Relaxed structures: FeNiB2

Films of FeNiB2 with (010) faces were cut to different thicknesses. Each has the bulk's composition, and bare surfaces. Indices refer to the conventional cell of the ordered crystal (P21/m). The in-plane lattice was held at the bulk's, and all atoms relaxed.

The (010) surface of FeNiB2 (P21/m), 9.0 Å film, relaxed in PBEsol (VASP) (doubtful):
24
Lattice="5.1994 0 0 -0.1096 3.9231 0 0 0 20.5417" pbc="T T F"
B 0.128 3.48 6.546
Ni 3.483 0.427 6.56
Fe 0.894 1.544 6.611
B 2.732 2.389 6.557
B 4.997 0.519 7.986
B 2.37 1.473 8.012
Fe 4.206 2.464 7.96
Ni 1.58 3.443 8.045
Ni 3.511 0.478 9.523
Fe 0.864 1.469 9.508
B 2.728 2.412 9.52
B 0.038 3.434 9.512
B 5.051 0.489 11.03
B 2.362 1.511 11.021
Fe 4.226 2.454 11.034
Ni 1.579 3.445 11.018
Ni 3.51 0.48 12.496
B 2.72 2.45 12.529
Fe 0.884 1.459 12.582
B 0.092 3.404 12.556
Fe 4.195 2.379 13.931
B 4.962 0.443 13.996
B 2.358 1.534 13.985
Ni 1.607 3.496 13.982
